Relaxed structures: Hf2ZrSe3Te3

Sheets with different numbers of (001) layers were taken from layered Hf2ZrSe3Te3, stacked as in the bulk. Indices refer to the conventional cell of the ordered crystal (Cm). Each sheet stands free in vacuum, and its atoms and in-plane lattice relaxed.

A sheet of Hf2ZrSe3Te3 (Cm), 1 layer, relaxed in PBE+D3(BJ) (GPAW):
9
Lattice="10.1229 -0.0003 0 -0.7192 3.7477 0 0 0 16.6589" pbc="T T F"
Te 2.21 0.424 6.478
Te 8.611 1.652 6.535
Se 5.089 2.919 6.828
Zr 0.039 0.008 8.368
Hf 6.438 1.235 8.379
Hf 2.927 2.505 8.362
Se 4.282 0.822 9.913
Se 0.772 2.091 9.871
Te 7.247 3.334 10.204

A sheet of Hf2ZrSe3Te3 (Cm), 2 layers, relaxed in PBE+D3(BJ) (GPAW):
18
Lattice="10.0955 0.0006 0 -0.717 3.736 0 0 0 23.0633" pbc="T T F"
Te 2.213 0.425 6.485
Te 8.608 1.652 6.508
Se 5.055 2.907 6.787
Hf 6.422 1.232 8.327
Zr 0.043 0.008 8.363
Hf 2.923 2.498 8.377
Se 4.3 0.825 9.918
Se 0.768 2.084 9.887
Te 7.213 3.321 10.149
Te 2.282 0.438 12.901
Te 8.726 1.675 12.987
Se 5.171 2.929 13.206
Zr 0.143 0.027 14.827
Hf 6.518 1.251 14.768
Hf 3.019 2.516 14.763
Se 4.379 0.84 16.316
Se 0.897 2.109 16.325
Te 7.305 3.339 16.62
